Relaxed structures: BaPd2SnSb

In BaPd2SnSb, one Ba atom in 6 was replaced by Ca or Sr. All runs used one cell of 30 atoms, in which the atoms and the lattice relaxed.

BaPd2SnSb (P-1), relaxed in PBEsol:
{"group": "P-1", "cell": {"a": 4.66, "b": 4.677, "c": 10.812, "alpha": 90.69, "beta": 90.28, "gamma": 90.06}, "sites": [["Ba", "2i", 0.251, 0.7565, 0.7567], ["Pd", "2i", 0.249, 0.7462, 0.3714], ["Pd", "2i", 0.2564, 0.2165, 0.9988], ["Sb", "2i", 0.2458, 0.7274, 0.1227], ["Sn", "2i", 0.2499, 0.2492, 0.4996]]}

BaPd2SnSb (P-1), relaxed in r2SCAN:
{"group": "P-1", "cell": {"a": 4.711, "b": 4.721, "c": 10.955, "alpha": 90.49, "beta": 90.38, "gamma": 90.13}, "sites": [["Ba", "2i", 0.2518, 0.7547, 0.7572], ["Pd", "2i", 0.2482, 0.7471, 0.3728], ["Pd", "2i", 0.2622, 0.223, 0.9992], ["Sb", "2i", 0.2424, 0.7332, 0.1225], ["Sn", "2i", 0.2504, 0.249, 0.4996]]}

Ca substituting for Ba in BaPd2SnSb (P-1), 1 in 6, relaxed in PBEsol:
30
Lattice="-4.6641 4.661 -0.043 -4.5995 -9.257 0.0455 4.5213 -0.0896 10.8144" pbc="T T T"
Pd -3.576 -3.4 0.015
Pd -1.101 -1.317 0.017
Pd -5.746 -1.249 0.001
Pd -3.641 1.243 -0.008
Pd -5.567 -5.825 0.089
Pd -8.152 -3.222 0.062
Sb -1.235 1.097 1.291
Sb -1.279 -3.6 1.386
Sb -5.851 -3.51 1.383
Ca -3.516 -5.824 2.57
Ba -3.527 -1.178 2.636
Ba -3.54 3.468 2.585
Pd -1.233 -3.552 4.025
Pd -5.848 -3.505 4.013
Pd -1.188 1.157 3.957
Sn -3.543 1.156 5.344
Sn -3.506 -8.089 5.428
Sn -5.789 -5.809 5.417
Sn -1.247 -5.846 5.425
Sn -3.542 -3.554 5.396
Sn -1.202 -1.185 5.369
Pd -3.549 -1.181 6.713
Pd 1.112 -1.178 6.778
Pd -3.521 -5.81 6.924
Ba -1.22 1.149 8.147
Ba -1.222 -3.514 8.168
Ba -1.2 -8.152 8.251
Sb -3.498 -1.116 9.383
Sb 1.098 -1.183 9.477
Sb -3.469 -5.745 9.613

Ca substituting for Ba in BaPd2SnSb (P-1), 1 in 6, relaxed in r2SCAN:
30
Lattice="-4.705 4.7017 -0.0443 -4.6569 -9.355 0.0337 4.5772 -0.0759 10.9416" pbc="T T T"
Pd -3.603 -3.451 0.012
Pd -5.825 -1.262 -0.002
Pd -1.122 -1.318 0.02
Pd -3.655 1.25 -0.006
Pd -5.644 -5.887 0.083
Pd -8.228 -3.273 0.057
Sb -1.224 1.124 1.319
Sb -1.282 -3.63 1.394
Sb -5.9 -3.544 1.389
Ca -3.548 -5.879 2.579
Ba -3.565 3.502 2.613
Ba -3.555 -1.188 2.656
Pd -1.192 1.173 4.024
Pd -1.243 -3.587 4.074
Pd -5.905 -3.538 4.055
Sn -3.577 -3.595 5.438
Sn -1.209 -1.197 5.431
Sn -3.574 1.167 5.406
Sn -3.543 -8.162 5.473
Sn -5.843 -5.866 5.46
Sn -1.266 -5.902 5.474
Pd -3.585 -1.2 6.768
Pd 1.129 -1.181 6.837
Pd -3.56 -5.866 6.976
Ba -1.228 1.162 8.246
Ba -1.22 -8.232 8.341
Ba -1.234 -3.547 8.263
Sb -3.542 -1.137 9.491
Sb 1.104 -1.193 9.595
Sb -3.517 -5.808 9.709

Ca substituting for Ba in BaPd2SnSb (P-1), 1 in 6, relaxed in HSE06:
30
Lattice="-4.6848 4.6859 -0.0473 -4.6554 -9.3422 0.0241 4.5757 -0.0646 10.9365" pbc="T T T"
Pd -3.564 -3.468 0.01
Pd -8.2 -3.304 0.04
Pd -1.14 -1.284 0.018
Pd -5.842 -1.246 -0.003
Pd -3.595 1.237 -0.008
Pd -5.675 -5.886 0.066
Sb -1.207 1.123 1.313
Sb -1.249 -3.597 1.374
Sb -5.871 -3.536 1.355
Ca -3.531 -5.859 2.55
Ba -3.542 -1.189 2.648
Ba -3.537 3.499 2.611
Pd -5.883 -3.54 4.029
Pd -1.181 1.168 4.011
Pd -1.235 -3.573 4.054
Sn -5.825 -5.863 5.449
Sn -3.563 -3.592 5.429
Sn -1.201 -1.194 5.429
Sn -3.556 1.164 5.4
Sn -3.538 -8.147 5.463
Sn -1.267 -5.888 5.46
Pd -3.575 -1.201 6.763
Pd 1.129 -1.176 6.845
Pd -3.55 -5.858 6.98
Ba -1.222 1.156 8.246
Ba -1.226 -8.219 8.324
Ba -1.231 -3.54 8.261
Sb -3.543 -1.15 9.487
Sb 1.088 -1.197 9.604
Sb -3.516 -5.801 9.706

Sr substituting for Ba in BaPd2SnSb (P-1), 1 in 6, relaxed in PBEsol:
30
Lattice="-4.6693 4.6685 -0.0463 -4.6216 -9.2891 0.0447 4.5374 -0.0856 10.8224" pbc="T T T"
Pd -3.581 -3.385 0.012
Pd -8.191 -3.281 0.027
Pd -5.75 -1.271 -0.004
Pd -1.09 -1.309 0.01
Pd -3.613 1.276 -0.015
Pd -5.645 -5.884 0.053
Sb -1.236 1.086 1.301
Sb -1.257 -3.598 1.365
Sb -5.874 -3.546 1.361
Sr -3.522 -5.843 2.627
Ba -3.534 -1.187 2.63
Ba -3.545 3.469 2.589
Pd -1.224 -3.551 4.027
Pd -5.861 -3.52 4.014
Pd -1.201 1.142 3.978
Sn -3.522 -8.137 5.436
Sn -1.228 -5.859 5.434
Sn -5.828 -5.834 5.422
Sn -3.547 -3.541 5.403
Sn -1.208 -1.194 5.387
Sn -3.551 1.151 5.359
Pd -3.552 -1.182 6.745
Pd 1.11 -1.185 6.793
Pd -3.533 -5.829 6.877
Ba -1.208 -8.175 8.242
Ba -1.223 -3.521 8.181
Ba -1.226 1.143 8.157
Sb -3.514 -1.125 9.424
Sb 1.111 -1.166 9.489
Sb -3.494 -5.769 9.565

Sr substituting for Ba in BaPd2SnSb (P-1), 1 in 6, relaxed in r2SCAN:
30
Lattice="-4.7074 4.7101 -0.0489 -4.6812 -9.3937 0.0312 4.5956 -0.0701 10.9555" pbc="T T T"
Pd -5.738 -5.954 0.041
Pd -3.596 -3.435 0.008
Pd -8.257 -3.339 0.018
Pd -5.837 -1.287 -0.012
Pd -1.122 -1.313 0.01
Pd -3.615 1.285 -0.013
Sb -1.221 1.111 1.325
Sb -5.915 -3.584 1.364
Sb -1.253 -3.627 1.374
Sr -3.554 -5.903 2.638
Ba -3.56 -1.199 2.65
Ba -3.565 3.504 2.616
Pd -1.201 1.158 4.044
Pd -5.915 -3.561 4.057
Pd -1.233 -3.585 4.081
Sn -3.578 1.162 5.42
Sn -3.559 -8.219 5.484
Sn -5.882 -5.898 5.469
Sn -1.246 -5.919 5.484
Sn -3.581 -3.581 5.452
Sn -1.215 -1.206 5.451
Pd -3.586 -1.199 6.803
Pd -3.57 -5.89 6.929
Pd 1.127 -1.191 6.856
Ba -1.23 -8.259 8.335
Ba -1.235 -3.556 8.278
Ba -1.234 1.157 8.259
Sb -3.561 -1.148 9.536
Sb 1.113 -1.176 9.61
Sb -3.545 -5.837 9.664

Sr substituting for Ba in BaPd2SnSb (P-1), 1 in 6, relaxed in HSE06:
30
Lattice="-4.6899 4.6929 -0.0493 -4.6779 -9.3736 0.022 4.5909 -0.0585 10.9517" pbc="T T T"
Pd -5.753 -5.933 0.031
Pd -8.228 -3.363 0.006
Pd -3.566 -3.447 0.003
Pd -5.841 -1.267 -0.013
Pd -1.138 -1.286 0.01
Pd -3.577 1.261 -0.017
Sb -5.89 -3.567 1.337
Sb -1.206 1.114 1.313
Sb -1.233 -3.599 1.357
Sr -3.543 -5.882 2.618
Ba -3.547 -1.196 2.644
Ba -3.542 3.499 2.613
Pd -5.897 -3.554 4.036
Pd -1.191 1.156 4.029
Pd -1.227 -3.571 4.064
Sn -3.569 -3.573 5.445
Sn -1.209 -1.201 5.447
Sn -3.563 1.159 5.415
Sn -3.555 -8.195 5.474
Sn -5.867 -5.887 5.458
Sn -1.246 -5.901 5.477
Pd -3.576 -1.196 6.805
Pd -3.565 -5.876 6.936
Pd 1.125 -1.183 6.863
Ba -1.234 -8.24 8.323
Ba -1.234 -3.547 8.277
Ba -1.229 1.152 8.259
Sb -3.56 -1.156 9.539
Sb 1.102 -1.179 9.617
Sb -3.546 -5.83 9.667
